Ru4SbAs3S4 (P1)

This crystal was modelled from RuAsSe (P21) by replacing Se by S, then replacing 25% of the As by Sb in an ordered pattern.

Method
The geometry is from HSE06 (VASP, 450 eV cutoff). Single-point runs followed with G0W0@PBE (VASP). Values from r2SCAN (VASP) follow a separate relaxation.

Computing times, on virtual CPUs of a shared Intel Xeon server
Method | k-points | One run
HSE06 (VASP) | 3×3×3 | 23 min on 16 CPUs
r2SCAN (VASP) | 5×5×5 | 5.2 min on 2 CPUs
G0W0@PBE (VASP) | 2×2×2 | 16 min on 6 CPUs
evGW@r2SCAN (VASP) | 2×2×2 | 26 min on 16 CPUs
One run is the wall time to compute the 12-atom cell from scratch, at fixed geometry with those k-points, plus any analysis of its bands, orbitals and charges, which differs between methods. Semilocal runs correct the energies, forces and stresses of HSE06 (VASP) for a coarse k-mesh, and a single run's time leaves them out.

The G0W0@PBE gap is rough, as its basis and k-mesh aren't fully converged. Spin-orbit coupling is left out of the properties listed below, though the crystal holds Sb. The formation energy's elemental references include the S8 molecule. The HSE06 k-mesh is coarse, which can put its gap about 0.05 eV off.

Properties
Method | Band gap (eV) | Formation energy (eV/atom) | Volume per atom (Å³) | Harmonic-mean hole mass (m_e)
HSE06 | 1.73 | −0.649 | 16.48 | n/a
G0W0@PBE | 1.36 | n/a | n/a | n/a
r2SCAN | 1.04 | −0.555 | 16.88 | 1.10

In HSE06 the gap is indirect; the conduction edge is mainly Ru d. evGW@r2SCAN tends to overestimate gaps. The self-consistent evGW@r2SCAN in the program VASP gives a band gap of 1.50 eV.

Stability
At 0 K, the machine-learned potential PET-OMAD-S finds no imaginary vibration at the zone centre. Its HSE06 energy of mixing from RuAsS and RuSbS in the P21 structure is +31 meV/atom.

Structure
The crystal is triclinic (P1). Its primitive cell in extended XYZ format, in Å:
12
Lattice="5.9457 0.0314 0.0285 0.0313 5.962 -0.0317 -2.3557 -0.0423 5.5678" pbc="T T T"
Sb 0.835 3.793 0.358
As 2.809 0.789 5.201
As 1.156 0.762 2.125
As 2.443 3.737 3.458
S -0.351 5.226 3.125
S 3.963 2.258 2.44
S 0.049 2.226 4.851
S 3.646 5.307 0.657
Ru 0.188 2.965 2.631
Ru 3.384 0.028 3.004
Ru -0.834 0.044 5.273
Ru 4.411 2.979 0.294